Relaxed structures: MoRuGe

In MoRuGe, every Ge atom was replaced by Al or Si. Each began in the structure of MoRuGe, and the atoms and the lattice relaxed within its symmetry.

MoRuGe (P-6m2), relaxed in PBEsol (GPAW):
{"group": "P-6m2", "cell": {"a": 4.208, "c": 2.795}, "sites": [["Ge", "1f", "2/3", "1/3", 0.5], ["Mo", "1a", 0, 0, 0], ["Ru", "1d", "1/3", "2/3", 0.5]]}

MoRuGe (P-6m2), relaxed in LDA (Quantum ESPRESSO):
{"group": "P-6m2", "cell": {"a": 4.182, "c": 2.78}, "sites": [["Ge", "1f", "2/3", "1/3", 0.5], ["Mo", "1a", 0, 0, 0], ["Ru", "1d", "1/3", "2/3", 0.5]]}

MoRuGe (P-6m2), relaxed in r2SCAN+rVV10 (VASP):
{"group": "P-6m2", "cell": {"a": 4.225, "c": 2.809}, "sites": [["Ge", "1f", "2/3", "1/3", 0.5], ["Mo", "1a", 0, 0, 0], ["Ru", "1d", "1/3", "2/3", 0.5]]}

MoRuGe (P-6m2), relaxed in OFR2 (VASP):
{"group": "P-6m2", "cell": {"a": 4.216, "c": 2.8}, "sites": [["Ge", "1f", "2/3", "1/3", 0.5], ["Mo", "1a", 0, 0, 0], ["Ru", "1d", "1/3", "2/3", 0.5]]}

MoRuGe (P-6m2), relaxed in HSE06 (VASP):
{"group": "P-6m2", "cell": {"a": 4.212, "c": 2.792}, "sites": [["Ge", "1f", "2/3", "1/3", 0.5], ["Mo", "1a", 0, 0, 0], ["Ru", "1d", "1/3", "2/3", 0.5]]}

MoRuAl (P-6m2), relaxed in PBEsol (GPAW):
{"group": "P-6m2", "cell": {"a": 4.237, "c": 2.773}, "sites": [["Al", "1f", "2/3", "1/3", 0.5], ["Mo", "1a", 0, 0, 0], ["Ru", "1d", "1/3", "2/3", 0.5]]}

MoRuAl (P-6m2), relaxed in LDA (Quantum ESPRESSO):
{"group": "P-6m2", "cell": {"a": 4.201, "c": 2.759}, "sites": [["Al", "1f", "2/3", "1/3", 0.5], ["Mo", "1a", 0, 0, 0], ["Ru", "1d", "1/3", "2/3", 0.5]]}

MoRuAl (P-6m2), relaxed in r2SCAN+rVV10 (VASP):
{"group": "P-6m2", "cell": {"a": 4.246, "c": 2.785}, "sites": [["Al", "1f", "2/3", "1/3", 0.5], ["Mo", "1a", 0, 0, 0], ["Ru", "1d", "1/3", "2/3", 0.5]]}

MoRuAl (P-6m2), relaxed in OFR2 (VASP):
{"group": "P-6m2", "cell": {"a": 4.239, "c": 2.778}, "sites": [["Al", "1f", "2/3", "1/3", 0.5], ["Mo", "1a", 0, 0, 0], ["Ru", "1d", "1/3", "2/3", 0.5]]}

MoRuAl (P-6m2), relaxed in HSE06 (VASP):
{"group": "P-6m2", "cell": {"a": 4.225, "c": 2.781}, "sites": [["Al", "1f", "2/3", "1/3", 0.5], ["Mo", "1a", 0, 0, 0], ["Ru", "1d", "1/3", "2/3", 0.5]]}

MoRuSi (P-6m2), relaxed in PBEsol (GPAW):
{"group": "P-6m2", "cell": {"a": 4.137, "c": 2.779}, "sites": [["Mo", "1a", 0, 0, 0], ["Ru", "1d", "1/3", "2/3", 0.5], ["Si", "1f", "2/3", "1/3", 0.5]]}

MoRuSi (P-6m2), relaxed in LDA (Quantum ESPRESSO):
{"group": "P-6m2", "cell": {"a": 4.109, "c": 2.766}, "sites": [["Mo", "1a", 0, 0, 0], ["Ru", "1d", "1/3", "2/3", 0.5], ["Si", "1f", "2/3", "1/3", 0.5]]}

MoRuSi (P-6m2), relaxed in r2SCAN+rVV10 (VASP):
{"group": "P-6m2", "cell": {"a": 4.148, "c": 2.789}, "sites": [["Mo", "1a", 0, 0, 0], ["Ru", "1d", "1/3", "2/3", 0.5], ["Si", "1f", "2/3", "1/3", 0.5]]}

MoRuSi (P-6m2), relaxed in OFR2 (VASP):
{"group": "P-6m2", "cell": {"a": 4.14, "c": 2.785}, "sites": [["Mo", "1a", 0, 0, 0], ["Ru", "1d", "1/3", "2/3", 0.5], ["Si", "1f", "2/3", "1/3", 0.5]]}

MoRuSi (P-6m2), relaxed in HSE06 (VASP):
{"group": "P-6m2", "cell": {"a": 4.131, "c": 2.775}, "sites": [["Mo", "1a", 0, 0, 0], ["Ru", "1d", "1/3", "2/3", 0.5], ["Si", "1f", "2/3", "1/3", 0.5]]}

MoRuSi (P-6m2), held on the lattice of MoRuGe, relaxed in r2SCAN (VASP):
{"group": "P-6m2", "cell": {"a": 4.23, "c": 2.813}, "sites": [["Mo", "1a", 0, 0, 0], ["Ru", "1d", "1/3", "2/3", 0.5], ["Si", "1f", "2/3", "1/3", 0.5]]}

MoRuSi (P-6m2), held on the lattice of MoRuGe, relaxed in PBEsol (GPAW):
{"group": "P-6m2", "cell": {"a": 4.208, "c": 2.795}, "sites": [["Mo", "1a", 0, 0, 0], ["Ru", "1d", "1/3", "2/3", 0.5], ["Si", "1f", "2/3", "1/3", 0.5]]}

MoRuSi (P-6m2), held on the lattice of MoRuGe, relaxed in LDA (Quantum ESPRESSO):
{"group": "P-6m2", "cell": {"a": 4.183, "c": 2.78}, "sites": [["Mo", "1a", 0, 0, 0], ["Ru", "1d", "1/3", "2/3", 0.5], ["Si", "1f", "2/3", "1/3", 0.5]]}

MoRuSi (P-6m2), held on the lattice of MoRuGe, relaxed in r2SCAN+rVV10 (VASP):
{"group": "P-6m2", "cell": {"a": 4.225, "c": 2.809}, "sites": [["Mo", "1a", 0, 0, 0], ["Ru", "1d", "1/3", "2/3", 0.5], ["Si", "1f", "2/3", "1/3", 0.5]]}

MoRuSi (P-6m2), held on the lattice of MoRuGe, relaxed in OFR2 (VASP):
{"group": "P-6m2", "cell": {"a": 4.216, "c": 2.8}, "sites": [["Mo", "1a", 0, 0, 0], ["Ru", "1d", "1/3", "2/3", 0.5], ["Si", "1f", "2/3", "1/3", 0.5]]}

MoRuSi (P-6m2), held on the lattice of MoRuGe, relaxed in HSE06 (VASP):
{"group": "P-6m2", "cell": {"a": 4.216, "c": 2.784}, "sites": [["Mo", "1a", 0, 0, 0], ["Ru", "1d", "1/3", "2/3", 0.5], ["Si", "1f", "2/3", "1/3", 0.5]]}
